Relaxed structures: LiAg3

Biaxial strain was applied to LiAg3 in the (0001) plane. Positive strain is tensile. The atoms and the rest of the lattice relaxed, so that the only stress is the imposed one.

LiAg3 (P63/mmc), +1% biaxial strain in the (0001) plane, relaxed in PBEsol (GPAW):
{"group": "P6_3/mmc", "cell": {"a": 5.689, "c": 4.629}, "sites": [["Ag", "6h", 0.1679, 0.3359, 0.25], ["Li", "2d", "1/3", "2/3", 0.75]]}

LiAg3 (P63/mmc), +2% biaxial strain in the (0001) plane, relaxed in PBEsol (GPAW):
{"group": "P6_3/mmc", "cell": {"a": 5.745, "c": 4.584}, "sites": [["Ag", "6h", 0.1682, 0.3365, 0.25], ["Li", "2d", "1/3", "2/3", 0.75]]}

LiAg3 (P63/mmc), +3% biaxial strain in the (0001) plane, relaxed in PBEsol (GPAW):
{"group": "P6_3/mmc", "cell": {"a": 5.802, "c": 4.543}, "sites": [["Ag", "6h", 0.1685, 0.337, 0.25], ["Li", "2d", "1/3", "2/3", 0.75]]}

LiAg3 (P63/mmc), +3% biaxial strain in the (0001) plane, other dimensions held, relaxed in PBEsol (GPAW):
{"group": "P6_3/mmc", "cell": {"a": 5.802, "c": 4.673}, "sites": [["Ag", "6h", 0.1675, 0.3351, 0.25], ["Li", "2d", "1/3", "2/3", 0.75]]}
